Relaxed structures from a DFT study of Ba on Si's site in Si2ON2 (Cmc21)

They can include metastable forms and reference structures, such as a clean host or a free molecule. Learned potentials proposed many of the starting structures, and made any amorphous part.

A periodic cell (BaN32O16Si31, charge -2), relaxed in r2SCAN:
80
Lattice="8.8846 -5.5009 0 -8.8846 -5.5009 0 0 -5.5009 -9.712" pbc="T T T"
Si -3.106 -12.904 -9.659
Si -2.781 -7.487 -9.698
O -4.627 -12.393 -9.574
Si -1.564 -10.251 -9.644
Si 6.94 -10.16 -9.406
O 0.022 -9.99 -9.414
N 1.604 -6.327 -9.061
N 2.034 -11.737 -9.027
N 2.549 -8.984 -9.024
N -6.043 -8.872 -9.001
N -2.022 -11.755 -8.908
N -2.484 -8.992 -8.898
N 5.816 -8.954 -8.905
N 6.791 -11.75 -8.804
O -0.67 -15.145 -8.606
Si 1.638 -11.89 -7.352
Si -5.922 -9.115 -7.392
Si 1.473 -6.284 -7.429
Si -1.531 -11.897 -7.262
Si 2.79 -9.049 -7.325
Si -2.836 -9.137 -7.206
Si 5.857 -9.072 -7.176
Si -1.615 -6.32 -7.184
O 0.048 -12.228 -7.14
O -4.38 -9.486 -6.894
O -0.059 -6.558 -6.863
O 4.31 -9.332 -6.791
N 2.579 -13.1 -6.584
N -6.903 -10.323 -6.62
N 1.889 -10.341 -6.612
N 2.422 -7.535 -6.608
N -2.45 -13.099 -6.466
N -1.862 -10.374 -6.473
N 6.711 -10.375 -6.417
N -2.455 -7.642 -6.438
Si 2.91 -7.428 -4.975
Si 1.596 -4.731 -4.966
Si 1.65 -10.212 -4.911
Si -6.002 -7.504 -4.923
Si -1.488 -10.179 -4.799
Si -2.854 -7.471 -4.787
Si 6.08 -7.399 -4.793
Si -1.577 -4.705 -4.838
O 4.491 -7.071 -4.667
O 0.014 -4.444 -4.697
O 0.084 -9.822 -4.569
O -4.434 -7.199 -4.559
N 1.911 -11.784 -4.251
N -6.388 -9.006 -4.163
N 2.65 -8.961 -4.239
N 1.962 -6.228 -4.167
N 6.564 -8.883 -4.053
N -1.895 -11.659 -3.99
N -2.412 -8.955 -3.999
N -1.971 -6.195 -4.03
Si 3.139 -9.1 -2.573
Si 1.607 -6.393 -2.498
Si -7.096 -6.289 -2.525
Si 2.825 -3.635 -2.48
Si -1.576 -6.39 -2.375
Si -2.602 -3.521 -2.387
Si -2.898 -9.116 -2.346
Si 7.449 -6.246 -2.313
O 0.166 -11.696 -2.195
O -4.473 -9.457 -2.23
O 4.706 -9.009 -2.23
O 0.014 -6.785 -2.209
N 2.558 -10.48 -1.961
N 2.545 -7.62 -1.77
N -6.486 -7.678 -1.737
N 1.906 -4.883 -1.725
N -2.533 -7.6 -1.589
N -1.881 -4.875 -1.619
N -2.004 -10.319 -1.472
N 6.818 -7.627 -1.55
Ba 0.695 -9.32 -0.748
Si 3.049 -7.451 -0.074
O 4.589 -6.958 -0.139
Si 1.617 -4.729 -0.027
Si 2.676 -1.861 -0.04

A periodic cell (BaN32O16Si31, atomic moments summing to 1.4 μB), relaxed in r2SCAN:
80
Lattice="8.8846 -5.5009 0 -8.8846 -5.5009 0 0 -5.5009 -9.712" pbc="T T T"
Si -2.902 -13 -9.703
O 4.548 -12.405 -9.711
Si -1.601 -10.257 -9.704
Si 7.19 -10.405 -9.565
O -4.426 -12.54 -9.495
O -0.021 -9.908 -9.492
O -0.25 -15.744 -8.956
N 2.708 -14.3 -8.981
N -1.888 -11.804 -8.958
N -6.952 -11.735 -9.012
N 2.012 -11.633 -8.986
N 6.265 -9.026 -8.961
N 2.489 -8.89 -8.984
N -2.588 -9.075 -8.943
N -2.064 -6.392 -8.86
Si -5.959 -9.037 -7.36
Si -1.529 -11.902 -7.266
Si 1.656 -11.788 -7.293
Si 5.982 -9.143 -7.261
Si 2.837 -9.005 -7.29
Si -1.554 -6.417 -7.25
Si 1.546 -6.241 -7.343
Si -2.875 -9.168 -7.238
O 0.072 -12.214 -7.145
O 4.397 -9.375 -7.013
O 0.024 -6.714 -6.999
O -4.432 -9.463 -6.913
N -6.958 -10.241 -6.596
N 2.509 -7.489 -6.556
N -2.429 -13.152 -6.511
N 2.58 -13.014 -6.54
N -1.911 -10.407 -6.511
N 6.864 -10.416 -6.512
N 1.913 -10.259 -6.542
N -2.441 -7.685 -6.478
Si 1.596 -10.143 -4.851
Si -5.977 -7.395 -4.868
Si 2.901 -7.374 -4.902
Si -1.579 -4.732 -4.871
Si 1.582 -4.622 -4.923
Si -1.543 -10.239 -4.831
Si -2.845 -7.511 -4.831
Si 6.051 -7.476 -4.843
O -0.007 -4.374 -4.653
O 0.016 -9.86 -4.588
O -4.401 -7.14 -4.564
O 4.485 -7.104 -4.635
N -1.901 -11.75 -4.073
N 1.975 -11.659 -4.122
N -2.473 -9.017 -4.055
N 6.381 -9.002 -4.098
N -6.392 -8.898 -4.127
N 2.512 -8.873 -4.124
N -1.926 -6.246 -4.106
N 2.007 -6.112 -4.15
Si -1.574 -6.37 -2.453
Si 1.639 -6.24 -2.497
Si 2.896 -3.534 -2.466
Si -2.836 -9.181 -2.385
Si 2.887 -9.018 -2.44
Si 7.37 -6.413 -2.398
Si -7.29 -6.293 -2.427
Si -2.86 -3.644 -2.431
O 0.042 -6.596 -2.271
O -4.429 -9.411 -2.17
O 4.44 -9.381 -2.167
O -8.83 -6.737 -2.208
N 1.803 -10.195 -1.851
N 6.498 -7.692 -1.657
N -6.306 -7.514 -1.717
N 2.522 -7.486 -1.704
N -1.992 -4.914 -1.658
N 1.936 -4.745 -1.703
N -1.933 -10.428 -1.593
N -2.393 -7.665 -1.64
Ba 0.256 -8.253 -0.198
Si 3.03 -7.359 -0.024
Si 1.578 -4.634 -0.024
Si -2.868 -2.062 -0.015
Si 2.903 -1.895 -0.041

A periodic cell (BaN32O16Si31, charge +2), relaxed in r2SCAN:
80
Lattice="8.8846 -5.5009 0 -8.8846 -5.5009 0 0 -5.5009 -9.712" pbc="T T T"
Si -2.783 -13.02 -9.696
Si 1.474 -9.96 -9.675
O 4.35 -12.588 -9.617
Si 7.286 -10.464 -9.591
O -0.103 -9.743 -9.643
O -4.341 -12.648 -9.489
O -0.078 -15.972 -9.1
N -1.839 -11.766 -8.973
N 1.981 -11.496 -9.002
N -2.385 -14.515 -8.944
N -5.977 -10.205 -8.853
N -2.659 -9.06 -8.938
N 2.369 -8.695 -8.949
N 6.68 -11.846 -8.842
N -6.498 -11.332 -8.75
Si -1.491 -11.889 -7.278
Si 1.688 -11.787 -7.31
Si 6.056 -9.126 -7.279
Si 2.866 -8.966 -7.296
O 0.114 -12.208 -7.176
Si -5.989 -9.253 -7.187
O 4.441 -9.313 -7.172
Si -2.88 -9.192 -7.233
Si -1.653 -6.442 -7.241
Si 1.442 -6.262 -7.2
O -0.058 -6.813 -7.087
O -4.44 -9.574 -6.891
N 2.58 -13.118 -6.65
N 1.997 -10.272 -6.569
N -2.397 -13.135 -6.519
N -1.884 -10.399 -6.524
N -2.522 -7.698 -6.472
N 2.502 -7.459 -6.547
N -1.993 -4.913 -6.497
N 1.74 -4.749 -6.462
Si 1.627 -10.13 -4.875
Si -6.017 -7.43 -4.896
Si 2.921 -7.355 -4.884
Si 6.04 -7.437 -4.859
Si -1.505 -10.236 -4.842
Si -2.877 -7.534 -4.814
Si -1.658 -4.722 -4.83
Si 1.46 -4.601 -4.802
O 0.047 -9.825 -4.652
O 4.484 -6.987 -4.668
O -4.448 -7.211 -4.579
O -0.102 -4.353 -4.48
N 1.957 -11.677 -4.187
N 2.56 -8.865 -4.169
N 1.935 -6.119 -4.159
N -1.874 -11.747 -4.086
N -2.45 -9.026 -4.059
N 6.279 -8.982 -4.113
N -6.432 -8.912 -4.067
N -1.983 -6.252 -4.093
Si 1.546 -6.264 -2.555
Si 2.82 -9.087 -2.461
Si -7.333 -6.217 -2.467
Si -2.752 -9.181 -2.385
Si 7.378 -6.439 -2.413
Si -1.631 -6.331 -2.442
Si -2.95 -3.609 -2.441
Si 2.983 -3.487 -2.433
O -0.002 -6.458 -2.182
O 0.049 -1.317 -2.235
O -4.359 -9.365 -2.138
O 4.377 -9.344 -2.125
N 1.761 -10.189 -1.846
N 2.481 -7.461 -1.779
N 6.4 -7.647 -1.654
N -6.331 -7.477 -1.699
N -2.1 -4.893 -1.669
N -1.876 -10.438 -1.602
N -2.305 -7.684 -1.626
N 2.225 -4.902 -1.543
Si 3.054 -6.456 -0.542
Ba 0.428 -8.334 -0.174
Si -5.908 -7.305 -0.07
Si -1.677 -4.717 -0.024
Si -2.958 -2.051 -0.01

A periodic cell (BaN32O16Si31, charge +4), relaxed in r2SCAN:
80
Lattice="8.8846 -5.5009 0 -8.8846 -5.5009 0 0 -5.5009 -9.712" pbc="T T T"
Si -2.89 -12.965 -9.708
Si 3.133 -12.809 -9.704
Si -1.567 -10.277 -9.672
O 4.669 -12.305 -9.616
Ba 0.355 -13.859 -9.426
O -4.427 -12.594 -9.396
O -0.016 -9.9 -9.408
N -6.924 -11.697 -9.247
N -1.831 -6.32 -8.97
N 2.862 -14.241 -8.92
N -1.876 -11.826 -8.935
N 2.018 -11.653 -8.946
N -2.546 -9.058 -8.938
N 2.48 -8.953 -8.927
N 6.284 -9.017 -8.915
Si 1.651 -6.135 -7.364
Si -5.839 -8.903 -7.283
Si -1.492 -6.373 -7.284
Si -1.566 -11.9 -7.225
Si 1.627 -11.756 -7.227
Si 5.935 -9.156 -7.203
Si -2.812 -9.13 -7.232
Si 2.822 -9.053 -7.241
O 0.119 -6.572 -7.198
O 0.039 -12.262 -7.095
O 4.371 -9.464 -6.954
O -4.351 -9.365 -6.805
N 2.608 -7.405 -6.656
N -6.909 -10.145 -6.632
N -1.879 -10.386 -6.515
N 6.956 -10.373 -6.549
N 1.831 -10.225 -6.452
N -2.357 -7.619 -6.526
N 6.303 -7.62 -6.493
N 2.589 -12.92 -6.436
Si 2.745 -7.311 -4.968
Si -2.797 -7.433 -4.878
Si -1.499 -4.728 -4.875
Si 1.6 -4.523 -4.939
Si -1.592 -10.248 -4.837
Si 5.973 -7.551 -4.809
Si -5.921 -7.291 -4.762
Si 1.527 -10.137 -4.742
O 0.028 -4.242 -4.705
O -4.331 -7.025 -4.547
O -0.052 -9.972 -4.436
O 4.339 -7.386 -4.256
N 1.943 -6.05 -4.163
N -2.029 -11.773 -4.118
N -2.522 -8.979 -4.143
N 6.416 -9.046 -4.099
N -6.354 -8.844 -4.12
N 2.36 -8.774 -4.144
N -1.786 -6.257 -4.111
N 2.086 -11.532 -3.872
Si 3.419 -8.45 -2.863
Si -2.983 -9.072 -2.535
Si 7.314 -6.545 -2.513
Si 1.596 -6.273 -2.469
Si 2.849 -3.625 -2.478
Si -1.501 -6.444 -2.433
Si -2.773 -3.756 -2.431
O 4.478 -9.477 -2.275
Si -7.298 -6.41 -2.258
O -0.001 -12.185 -2.227
O 4.407 -4.032 -2.177
O 0.076 -6.793 -2.107
N -2.115 -10.473 -1.76
N -2.481 -7.677 -1.663
N 6.468 -7.747 -1.677
N -6.287 -7.633 -1.682
N 2.695 -7.419 -1.729
N 1.854 -4.771 -1.692
N -1.914 -4.977 -1.635
O -0.854 -9.956 -1.125
N -7.373 -5.467 -0.454
Si 2.984 -2.088 -0.054
Si 6.813 -4.876 -0.013
Si 1.549 -4.676 0
Si -2.783 -2.063 -0.006

A periodic cell (BaN32O16Si31, charge -1, atomic moments summing to 0.7 μB), relaxed in r2SCAN:
80
Lattice="8.8846 -5.5009 0 -8.8846 -5.5009 0 0 -5.5009 -9.712" pbc="T T T"
Si -2.885 -13.008 -9.703
Si -1.601 -10.254 -9.703
O -4.413 -12.565 -9.529
Si 7.213 -10.424 -9.526
O -0.024 -9.886 -9.502
N 2.736 -14.275 -8.97
N -1.878 -11.805 -8.961
N 1.997 -11.629 -9.006
N 2.525 -8.895 -9.012
O -0.233 -15.775 -8.867
N -2.6 -9.08 -8.937
N 6.291 -9.034 -8.95
N 1.882 -6.352 -8.949
N -2.056 -6.413 -8.838
Si -5.971 -9.028 -7.364
Si -1.512 -11.905 -7.271
Si 1.666 -11.788 -7.307
Si 5.981 -9.135 -7.254
Si 2.831 -8.983 -7.313
Si 1.493 -6.224 -7.328
Si -2.898 -9.181 -7.231
Si -1.574 -6.425 -7.217
O 0.082 -12.209 -7.136
O 4.396 -9.338 -7.011
O -4.449 -9.483 -6.896
O -0.012 -6.692 -6.883
N 1.921 -10.251 -6.571
N -6.992 -10.22 -6.591
N 2.491 -7.472 -6.571
N -2.409 -13.152 -6.507
N 2.591 -13.006 -6.539
N -1.919 -10.414 -6.512
N 6.831 -10.421 -6.494
N -2.469 -7.696 -6.467
Si 1.614 -10.134 -4.865
Si -5.993 -7.389 -4.87
Si 2.906 -7.373 -4.915
Si -1.59 -4.73 -4.859
Si 1.573 -4.616 -4.92
Si -1.532 -10.24 -4.834
Si -2.857 -7.521 -4.815
Si 6.053 -7.465 -4.842
O 4.493 -7.07 -4.667
O 0.022 -9.85 -4.625
O -0.02 -4.375 -4.637
O -4.409 -7.153 -4.55
N 1.969 -11.657 -4.153
N 2.539 -8.867 -4.159
N 2.008 -6.109 -4.158
N -1.899 -11.744 -4.063
N 6.376 -8.992 -4.095
N -6.391 -8.9 -4.133
N -1.939 -6.248 -4.097
N -2.461 -9.023 -4.043
Si 1.66 -6.238 -2.499
Si 2.895 -3.509 -2.469
Si -2.824 -9.192 -2.371
Si 2.832 -9.073 -2.442
Si -1.568 -6.366 -2.447
Si 7.392 -6.424 -2.389
Si -7.284 -6.211 -2.439
Si -2.884 -3.64 -2.428
O 0.05 -6.574 -2.275
O -4.422 -9.405 -2.174
O 4.425 -9.374 -2.189
O -8.818 -6.762 -2.235
N 1.789 -10.195 -1.829
N -6.301 -7.487 -1.747
N 2.534 -7.486 -1.718
N -2.003 -4.912 -1.656
N 1.942 -4.734 -1.713
N -1.907 -10.434 -1.563
N -2.368 -7.676 -1.638
N 6.498 -7.694 -1.649
Ba 0.332 -8.386 -0.328
Si 2.891 -1.87 -0.079
Si 3.033 -7.356 -0.026
O 4.552 -6.874 -0.006
Si 1.582 -4.623 -0.034
Si -2.878 -2.063 -0.009

A periodic cell (BaN32O16Si31, charge +1, atomic moments summing to 0.6 μB), relaxed in r2SCAN:
80
Lattice="8.8846 -5.5009 0 -8.8846 -5.5009 0 0 -5.5009 -9.712" pbc="T T T"
Si 1.497 -9.946 -9.659
O 4.334 -12.613 -9.62
Si 7.206 -10.441 -9.605
O -0.086 -9.752 -9.627
O -4.353 -12.607 -9.536
O -0.184 -15.956 -9.1
N -2.451 -14.502 -8.956
N -1.836 -11.77 -8.975
N 1.995 -11.485 -8.985
N -6.076 -10.044 -8.867
N -2.641 -9.059 -8.933
N 2.381 -8.676 -8.939
N 6.63 -11.836 -8.845
N -6.531 -11.333 -8.766
Si -1.487 -11.889 -7.282
Si 1.702 -11.801 -7.297
Si 6.041 -9.123 -7.28
Si 2.861 -8.966 -7.285
Si -1.602 -6.42 -7.274
Si 1.516 -6.257 -7.251
O 0.118 -12.214 -7.174
Si -5.96 -9.295 -7.243
Si -2.865 -9.18 -7.222
O 4.436 -9.333 -7.137
O -0.013 -6.783 -7.128
O -4.408 -9.535 -6.833
N 2.586 -13.143 -6.663
N 1.996 -10.283 -6.557
N -2.405 -13.131 -6.522
N -1.865 -10.398 -6.527
N 6.908 -10.4 -6.505
N -2.462 -7.682 -6.482
N 2.495 -7.486 -6.517
N 1.79 -4.774 -6.439
Si 1.635 -10.152 -4.86
Si -6.005 -7.453 -4.918
Si 2.909 -7.373 -4.873
Si 6.033 -7.439 -4.861
Si -1.501 -10.237 -4.843
Si -2.855 -7.523 -4.835
Si -1.635 -4.716 -4.837
Si 1.487 -4.617 -4.801
O 0.052 -9.844 -4.641
O -4.43 -7.205 -4.613
O 4.477 -7.003 -4.649
O -0.08 -4.348 -4.486
N 1.956 -11.712 -4.198
N 2.57 -8.884 -4.159
N -1.889 -11.744 -4.089
N -2.443 -9.016 -4.07
N 6.296 -8.981 -4.111
N -6.416 -8.92 -4.058
N -1.964 -6.244 -4.093
N 1.928 -6.136 -4.135
Si 2.812 -9.112 -2.45
Si 1.546 -6.28 -2.534
Si -7.341 -6.233 -2.473
Si -2.768 -9.169 -2.401
Si 7.36 -6.436 -2.414
Si -1.619 -6.338 -2.437
Si -2.952 -3.619 -2.439
Si 2.971 -3.472 -2.414
O 0.001 -6.489 -2.152
O 0.028 -1.321 -2.243
O -4.368 -9.361 -2.15
O 4.377 -9.382 -2.137
N 1.724 -10.202 -1.886
N 2.494 -7.474 -1.778
N 6.384 -7.65 -1.655
N -6.35 -7.474 -1.679
N -2.076 -4.889 -1.67
N -1.921 -10.44 -1.615
N -2.326 -7.677 -1.641
N 2.224 -4.904 -1.534
Si 3.044 -6.472 -0.532
Ba 0.521 -8.396 -0.122
Si -2.81 -7.5 0.001
Si -5.948 -7.204 -0.027
Si -1.66 -4.719 -0.02
Si -2.973 -2.061 -0.005

A periodic cell (BaN32O16Si31, charge +1, atomic moments summing to 2.2 μB), relaxed in r2SCAN:
80
Lattice="8.8846 -5.5009 0 -8.8846 -5.5009 0 0 -5.5009 -9.712" pbc="T T T"
Si -2.888 -13.008 -9.705
Si -1.612 -10.265 -9.709
O 4.562 -12.42 -9.646
Si 7.205 -10.446 -9.608
O -4.427 -12.605 -9.46
O -0.036 -9.91 -9.492
O -0.138 -15.816 -9.086
N 2.671 -14.29 -8.968
N -1.893 -11.81 -8.958
N 2.016 -11.618 -8.992
N 6.389 -9.038 -8.956
N 2.449 -8.859 -8.982
N 1.895 -6.255 -8.957
N -2.596 -9.087 -8.943
N -2.004 -6.413 -8.866
Si -1.526 -11.904 -7.265
Si 1.657 -11.781 -7.297
Si 6.012 -9.154 -7.261
Si -5.974 -9.037 -7.337
Si 2.849 -9.002 -7.3
Si 1.522 -6.248 -7.265
O 0.075 -12.21 -7.154
Si -2.895 -9.189 -7.241
Si -1.577 -6.45 -7.223
O 4.417 -9.373 -7.088
O 0.003 -6.726 -6.962
O -4.453 -9.495 -6.931
N 1.925 -10.25 -6.553
N -6.993 -10.226 -6.579
N 2.527 -7.484 -6.554
N -2.417 -13.165 -6.516
N 2.583 -13.005 -6.54
N -1.92 -10.414 -6.514
N 6.883 -10.428 -6.515
N -2.481 -7.699 -6.48
Si 1.59 -10.121 -4.866
Si -5.983 -7.376 -4.865
Si 2.915 -7.358 -4.889
Si -1.58 -4.74 -4.862
Si 1.571 -4.602 -4.898
Si -1.545 -10.241 -4.837
Si -2.864 -7.518 -4.824
Si 6.055 -7.482 -4.849
O 0.01 -9.84 -4.602
O -4.41 -7.124 -4.551
O 4.496 -7.09 -4.64
O -0.016 -4.369 -4.625
N -1.888 -11.76 -4.085
N 1.966 -11.633 -4.131
N -2.49 -9.027 -4.06
N 6.365 -9.013 -4.104
N -6.396 -8.876 -4.12
N 2.511 -8.86 -4.128
N -1.926 -6.261 -4.111
N 2.013 -6.098 -4.146
Si -1.572 -6.373 -2.46
Si 1.644 -6.221 -2.495
Si 2.893 -3.514 -2.461
Si -2.845 -9.183 -2.393
Si 2.892 -9.002 -2.446
Si 7.365 -6.431 -2.415
Si -7.304 -6.277 -2.447
Si -2.869 -3.653 -2.434
O 0.047 -6.593 -2.263
O 4.435 -9.385 -2.152
O -8.836 -6.735 -2.201
O -4.435 -9.391 -2.148
N 1.797 -10.176 -1.859
N 6.489 -7.699 -1.659
N -6.307 -7.48 -1.719
N 2.536 -7.464 -1.699
N -2.002 -4.924 -1.662
N 1.928 -4.724 -1.701
N -1.937 -10.439 -1.608
N -2.384 -7.674 -1.639
Ba 0.27 -8.189 -0.197
Si 2.899 -1.896 -0.059
Si 3.035 -7.341 -0.022
Si 1.559 -4.622 -0.028
Si -2.855 -2.079 -0.013

A periodic cell (BaN32O16Si31, charge -1, atomic moments summing to 0.7 μB), relaxed in r2SCAN:
80
Lattice="8.8846 -5.5009 0 -8.8846 -5.5009 0 0 -5.5009 -9.712" pbc="T T T"
Si -2.984 -12.925 -9.665
Si -1.551 -10.241 -9.653
Si -2.835 -7.527 -9.691
O -4.515 -12.407 -9.581
Si 7.013 -10.249 -9.429
O 0.026 -9.91 -9.431
N 2.636 -14.38 -9.008
N 2.006 -11.691 -9.026
N 2.537 -8.922 -9.016
N 1.691 -6.416 -9.021
N -1.942 -11.763 -8.916
N -2.503 -9.023 -8.902
N 5.976 -8.966 -8.902
O -0.486 -15.368 -8.753
N -2.12 -6.302 -8.807
Si -5.981 -9.075 -7.409
Si 1.628 -11.853 -7.343
Si 2.807 -9.032 -7.306
Si 1.482 -6.272 -7.338
Si -1.525 -11.889 -7.248
Si -2.869 -9.148 -7.216
Si 5.897 -9.083 -7.184
Si -1.621 -6.359 -7.197
O 0.052 -12.207 -7.096
O -4.43 -9.471 -6.967
O -0.053 -6.637 -6.907
O 4.338 -9.345 -6.847
N 2.581 -13.059 -6.583
N -6.936 -10.294 -6.614
N 1.885 -10.304 -6.603
N 2.459 -7.515 -6.584
N -2.446 -13.105 -6.471
N -1.9 -10.379 -6.471
N 6.773 -10.378 -6.448
N -2.473 -7.658 -6.44
Si 1.594 -4.69 -4.951
Si 1.632 -10.187 -4.898
Si -5.999 -7.458 -4.92
Si 2.924 -7.413 -4.94
Si -1.508 -10.189 -4.802
Si -2.86 -7.478 -4.791
Si 6.081 -7.413 -4.798
Si -1.573 -4.707 -4.845
O 0.012 -4.428 -4.674
O 0.062 -9.815 -4.561
O -4.432 -7.171 -4.552
O 4.5 -7.075 -4.644
N 1.918 -11.744 -4.225
N -6.384 -8.966 -4.17
N 2.625 -8.941 -4.208
N 1.992 -6.183 -4.172
N 6.52 -8.91 -4.06
N -1.962 -6.204 -4.052
N -1.896 -11.677 -4.004
N -2.429 -8.965 -4.004
Si 3.082 -9.095 -2.531
Si -7.162 -6.259 -2.504
Si 1.651 -6.322 -2.508
Si 2.846 -3.593 -2.498
Si -2.889 -9.13 -2.353
Si -1.559 -6.363 -2.402
Si -2.663 -3.559 -2.394
O 0.047 -6.685 -2.252
Si 7.402 -6.292 -2.323
O 0.115 -11.811 -2.163
O -4.467 -9.417 -2.209
O 4.649 -9.179 -2.202
N 2.342 -10.395 -1.881
N -6.421 -7.617 -1.759
N 2.567 -7.565 -1.776
N 1.925 -4.821 -1.724
N -2.442 -7.625 -1.599
N 6.699 -7.642 -1.57
N -1.883 -4.877 -1.622
N -2.029 -10.36 -1.49
Ba 0.461 -9.03 -0.989
Si 2.973 -7.463 -0.051
Si 2.83 -1.883 -0.101
O 4.526 -7.03 -0.027
Si 1.606 -4.688 -0.035

A periodic cell (BaN32O16Si31, charge -2), relaxed in r2SCAN:
80
Lattice="8.8846 -5.5009 0 -8.8846 -5.5009 0 0 -5.5009 -9.712" pbc="T T T"
Si -2.987 -12.967 -9.683
O 4.565 -12.374 -9.704
Si -1.575 -10.264 -9.682
Si -2.858 -7.556 -9.707
O -4.493 -12.448 -9.535
Si 7.051 -10.334 -9.452
O -0.001 -9.904 -9.471
N 2.794 -14.291 -8.993
N 1.985 -11.665 -9.027
N 2.567 -8.935 -9.016
N 1.758 -6.259 -9.034
N -1.908 -11.808 -8.945
N -2.561 -9.069 -8.93
N 6.023 -9.02 -8.943
N -2.032 -6.397 -8.848
O -0.532 -15.493 -8.597
Si -5.938 -9.048 -7.383
Si 1.527 -6.232 -7.425
Si -1.514 -11.912 -7.268
Si 1.651 -11.816 -7.328
Si 2.815 -8.998 -7.317
Si -2.848 -9.155 -7.223
Si 5.913 -9.121 -7.215
Si -1.533 -6.36 -7.227
O 0.072 -12.217 -7.118
O -4.4 -9.444 -6.9
O 4.352 -9.335 -6.878
O 0.011 -6.606 -6.857
N 2.596 -13.024 -6.566
N 1.898 -10.276 -6.589
N -6.921 -10.246 -6.606
N 2.485 -7.481 -6.597
N -2.421 -13.141 -6.493
N -1.895 -10.409 -6.498
N 6.751 -10.422 -6.454
N -2.403 -7.675 -6.464
Si 2.911 -7.369 -4.959
Si 1.591 -4.639 -4.953
Si 1.64 -10.155 -4.878
Si -5.978 -7.421 -4.897
Si -1.586 -4.72 -4.856
Si -1.507 -10.223 -4.823
Si -2.823 -7.498 -4.82
Si 6.06 -7.44 -4.825
O 4.496 -7.046 -4.67
O -0.007 -4.377 -4.686
O 0.051 -9.849 -4.607
O -4.39 -7.173 -4.583
N 1.983 -11.69 -4.186
N 2.599 -8.879 -4.217
N 1.996 -6.131 -4.168
N 6.425 -8.958 -4.077
N -6.385 -8.918 -4.14
N -1.928 -6.229 -4.065
N -1.907 -11.71 -4.034
N -2.42 -8.994 -4.027
Si 2.915 -9.059 -2.514
Si 1.667 -6.254 -2.505
Si -7.247 -6.232 -2.462
Si 2.885 -3.512 -2.463
Si -2.835 -9.161 -2.365
Si -1.552 -6.372 -2.413
Si 7.393 -6.381 -2.356
Si -2.821 -3.624 -2.417
O 0.072 -12.19 -2.236
O -4.425 -9.42 -2.205
O 4.49 -9.372 -2.206
O 0.063 -6.626 -2.233
N 1.877 -10.194 -1.959
N 2.598 -7.485 -1.759
N -6.323 -7.509 -1.735
N 1.937 -4.751 -1.719
N -2.407 -7.652 -1.611
N 6.525 -7.674 -1.632
N -1.95 -4.897 -1.642
N -1.92 -10.391 -1.52
Ba 0.453 -8.679 -0.514
Si 3.041 -7.364 -0.045
Si 1.607 -4.638 -0.03
Si 2.778 -1.81 -0.017
